Relaxed structures: TaO2

Shear strain was applied to TaO2 between [001] and [100]. The strain is the decrease of the right angle between them, in hundredths of a radian. Only the atoms relaxed in the strained cells.

TaO2 (P42/mnm), +0.75% shear strain between [001] and [100], relaxed in PBEsol (VASP):
{"group": "P2_1/c", "cell": {"a": 2.85, "b": 4.958, "c": 5.7, "beta": 119.56}, "sites": [["O", "4e", 0.2883, 0.7137, 0.2862], ["Ta", "2a", 0, 0, 0]]}

TaO2 (P42/mnm), +1.5% shear strain between [001] and [100], relaxed in PBEsol (VASP):
{"group": "P2_1/c", "cell": {"a": 2.85, "b": 4.958, "c": 5.682, "beta": 119.24}, "sites": [["O", "4e", 0.2903, 0.7137, 0.2862], ["Ta", "2a", 0, 0, 0]]}

TaO2 (P42/mnm), +2.25% shear strain between [001] and [100], relaxed in PBEsol (VASP):
{"group": "P2_1/c", "cell": {"a": 2.85, "b": 4.958, "c": 5.663, "beta": 118.92}, "sites": [["O", "4e", 0.2924, 0.7136, 0.2861], ["Ta", "2a", 0, 0, 0]]}
